Relaxed structures: InGaSTe

A uniaxial stress strained InGaSTe along [100]. Positive strain is tensile. Indices refer to the conventional cell of the ordered crystal (Pmn21). The atoms and the rest of the lattice relaxed, so that the only stress is the imposed one.

InGaSTe (Pmn21), -3% uniaxial strain along [100], relaxed in PBEsol (VASP):
{"group": "Pmn2_1", "cell": {"a": 3.954, "b": 10.629, "c": 4.742}, "sites": [["Ga", "2a", 0, 0.6384, 0.1001], ["In", "2a", 0, 0.8679, 0.8812], ["S", "2a", 0, 0.0935, 0.0468], ["Te", "2a", 0, 0.3941, 0.9719]]}

InGaSTe (Pmn21), -1.5% uniaxial strain along [100], relaxed in PBEsol (VASP):
{"group": "Pmn2_1", "cell": {"a": 4.015, "b": 10.64, "c": 4.68}, "sites": [["Ga", "2a", 0, 0.6382, 0.0996], ["In", "2a", 0, 0.8682, 0.8812], ["S", "2a", 0, 0.0938, 0.0472], ["Te", "2a", 0, 0.3939, 0.972]]}

InGaSTe (Pmn21), +1.5% uniaxial strain along [100], relaxed in PBEsol (VASP):
{"group": "Pmn2_1", "cell": {"a": 4.138, "b": 10.647, "c": 4.563}, "sites": [["Ga", "2a", 0, 0.6376, 0.0987], ["In", "2a", 0, 0.8688, 0.881], ["S", "2a", 0, 0.0943, 0.0482], ["Te", "2a", 0, 0.3934, 0.9722]]}

InGaSTe (Pmn21), +3% uniaxial strain along [100], relaxed in PBEsol (VASP):
{"group": "Pmn2_1", "cell": {"a": 4.199, "b": 10.648, "c": 4.509}, "sites": [["Ga", "2a", 0, 0.6373, 0.098], ["In", "2a", 0, 0.8692, 0.881], ["S", "2a", 0, 0.0945, 0.0492], ["Te", "2a", 0, 0.3931, 0.9718]]}

InGaSTe (Pmn21), +3% uniaxial strain along [100], other dimensions held, relaxed in PBEsol (VASP):
{"group": "Pmn2_1", "cell": {"a": 4.199, "b": 10.645, "c": 4.619}, "sites": [["Ga", "2a", 0, 0.6372, 0.0969], ["In", "2a", 0, 0.869, 0.8808], ["S", "2a", 0, 0.0925, 0.0602], ["Te", "2a", 0, 0.3939, 0.9621]]}
